Relaxed structures: KCoF3

A uniaxial stress strained KCoF3 along [100]. Positive strain is tensile. The atoms and the rest of the lattice relaxed, so that the only stress is the imposed one.

KCoF3 (P4/mmm), spin-polarized, relaxed in PBEsol (VASP):
{"group": "P4/mmm", "cell": {"a": 4.004, "c": 4.06}, "sites": [["Co", "1d", 0.5, 0.5, 0.5], ["F", "1c", 0.5, 0.5, 0], ["F", "2e", 0, 0.5, 0.5], ["K", "1a", 0, 0, 0]]}

KCoF3 (P4/mmm), spin-polarized, relaxed in AM05 (SIESTA):
{"group": "P4/mmm", "cell": {"a": 4.046, "c": 4.083}, "sites": [["Co", "1d", 0.5, 0.5, 0.5], ["F", "1c", 0.5, 0.5, 0], ["F", "2e", 0, 0.5, 0.5], ["K", "1a", 0, 0, 0]]}

KCoF3 (P4/mmm), -1% uniaxial strain along [100], spin-polarized, relaxed in PBEsol (VASP):
{"group": "Pmmm", "cell": {"a": 3.964, "b": 4.022, "c": 4.069}, "sites": [["Co", "1h", 0.5, 0.5, 0.5], ["F", "1d", 0.5, 0, 0.5], ["F", "1f", 0.5, 0.5, 0], ["F", "1g", 0, 0.5, 0.5], ["K", "1a", 0, 0, 0]]}

KCoF3 (P4/mmm), -2% uniaxial strain along [100], spin-polarized, relaxed in PBEsol (VASP):
{"group": "Pmmm", "cell": {"a": 3.924, "b": 4.042, "c": 4.077}, "sites": [["Co", "1h", 0.5, 0.5, 0.5], ["F", "1d", 0.5, 0, 0.5], ["F", "1f", 0.5, 0.5, 0], ["F", "1g", 0, 0.5, 0.5], ["K", "1a", 0, 0, 0]]}

KCoF3 (P4/mmm), -2% uniaxial strain along [100], spin-polarized, relaxed in AM05 (SIESTA):
{"group": "Pmmm", "cell": {"a": 3.965, "b": 4.076, "c": 4.099}, "sites": [["Co", "1h", 0.5, 0.5, 0.5], ["F", "1d", 0.5, 0, 0.5], ["F", "1f", 0.5, 0.5, 0], ["F", "1g", 0, 0.5, 0.5], ["K", "1a", 0, 0, 0]]}

KCoF3 (P4/mmm), -3% uniaxial strain along [100], spin-polarized, relaxed in PBEsol (VASP):
{"group": "Pmmm", "cell": {"a": 3.884, "b": 4.061, "c": 4.087}, "sites": [["Co", "1h", 0.5, 0.5, 0.5], ["F", "1d", 0.5, 0, 0.5], ["F", "1f", 0.5, 0.5, 0], ["F", "1g", 0, 0.5, 0.5], ["K", "1a", 0, 0, 0]]}

KCoF3 (P4/mmm), -3% uniaxial strain along [100], spin-polarized, relaxed in AM05 (SIESTA):
{"group": "Pmmm", "cell": {"a": 3.925, "b": 4.093, "c": 4.108}, "sites": [["Co", "1h", 0.5, 0.5, 0.5], ["F", "1d", 0.5, 0, 0.5], ["F", "1f", 0.5, 0.5, 0], ["F", "1g", 0, 0.5, 0.5], ["K", "1a", 0, 0, 0]]}

KCoF3 (P4/mmm), -3% uniaxial strain along [100], other dimensions held, spin-polarized, relaxed in PBEsol (VASP):
{"group": "Pmmm", "cell": {"a": 3.884, "b": 4.004, "c": 4.06}, "sites": [["Co", "1h", 0.5, 0.5, 0.5], ["F", "1d", 0.5, 0, 0.5], ["F", "1f", 0.5, 0.5, 0], ["F", "1g", 0, 0.5, 0.5], ["K", "1a", 0, 0, 0]]}

KCoF3 (P4/mmm), -3% uniaxial strain along [100], other dimensions held, spin-polarized, relaxed in AM05 (SIESTA):
{"group": "Pmmm", "cell": {"a": 3.925, "b": 4.046, "c": 4.083}, "sites": [["Co", "1h", 0.5, 0.5, 0.5], ["F", "1d", 0.5, 0, 0.5], ["F", "1f", 0.5, 0.5, 0], ["F", "1g", 0, 0.5, 0.5], ["K", "1a", 0, 0, 0]]}
